Tetragonal Cs2Ba2PAs from first principles

This crystal was derived from Cs2Ca2PAs (P4mm) by replacing Ca by Ba.

The geometry is from PBEsol (VASP, 520 eV cutoff) under symmetry constraints. Single-point runs followed with the hybrid HSE06 (VASP). Values from the machine-learned potential MACE-MPA-0 and AM05 (Quantum ESPRESSO) follow a separate relaxation.

Computing times, on virtual CPUs of a shared AMD EPYC server
Method | k-points | One run
PBEsol (VASP) | 7×7×5 | not given
AM05 (Quantum ESPRESSO) | 7×7×5 | 2.9 min on 4 CPUs
HSE06 (VASP) | 6×6×6 | not given
RPA@r2SCAN (VASP) | n/a | not given
HSE06+BSE (VASP) | 6×6×4 | not given
MACE-MPA-0 | n/a | under 1 s on 1 CPU
One run is the wall time to compute the 6-atom cell from scratch, at fixed geometry with those k-points, plus any analysis of its bands, orbitals and charges, which differs between methods. HSE06 (VASP) takes its exact exchange from every second k-point along each axis. The time of a method with +BSE in its name includes its semilocal bands and screening, but not the run whose gap it borrows. The RPA's time for a cell covers about twenty starts of its program, on the primitive cell and several k-meshes, which count as one run.

A machine-learned potential finds that this structure, once disturbed, distorts and gains at least 5 meV per atom. The formation energy's elemental references include orthorhombic P. Optical values are for the mean permittivity over polarisations, from direct transitions, broadened by 0.1 eV or more, and lack excitons, local fields and phonons. They have a k-mesh of their own (12×12×8), which can leave them a few per cent off. For HSE06 they come from the transitions of PBEsol, all moved by the difference between the direct gaps, which can jump by a few tenths of an eV where that gap changes its k-point or its bands. The onset of absorption is not the band gap. In tests on known crystals, it was typically 23% too low in PBEsol and 8% too low in r2SCAN, but 9% too high with the hybrid HSE06. In tests on transparent crystals, the index at 589 nm was typically 11% too high in PBEsol and 6% too high in r2SCAN, and 3 or 4% off with the hybrid HSE06. In tests on known crystals, the index and extinction at 193 nm were typically 0.1 off, and at times 0.6. A method whose gap is too narrow can find absorption in a crystal that is really transparent at that wavelength.

Property | PBEsol | HSE06 | MACE-MPA-0 | AM05
Band gap (eV) | 0.92 | 1.69 | n/a | 0.95
Formation energy (eV/atom) | −0.726 | n/a | −0.698 | −0.693
Volume per atom (Å³) | 41.99 | n/a | 44.19 | 43.22
Onset of strong absorption (10 per μm), in eV | 1.85 | 2.50 | n/a | n/a
Reflectance at 589 nm (%) | 35.9 | 26.8 | n/a | n/a
Refractive index at 589 nm | 3.75 | 3.15 | n/a | n/a
Extinction coefficient at 193 nm | 1.09 | 1.18 | n/a | n/a

In PBEsol the gap is direct; the valence edge is mainly As p and P p; the conduction edge is mainly Cs s, As s and P s.

At 0 K, PBEsol in the program GPAW finds no imaginary vibration at the zone centre. The RPA's numerical error is about 5 meV per atom in a crystal with a clear gap and 15 in one without, or at times three times that, so it doesn't resolve smaller differences. In RPA@r2SCAN (VASP), at the PBEsol geometry and so with some strain energy, this crystal's formation energy from the elements is −0.862 eV/atom.

The crystal is tetragonal (P4mm). Its primitive cell in POSCAR format:
Cs2Ba2PAs
1.0
5.5525 0 0
0 5.5525 0
0 0 8.1715
P Ba As Cs
1 2 1 2
Direct
0.5 0.5 0.8245
0.5 0 0.636
0 0.5 0.636
0 0 0.4313
0 0 0.0104
0.5 0.5 0.2462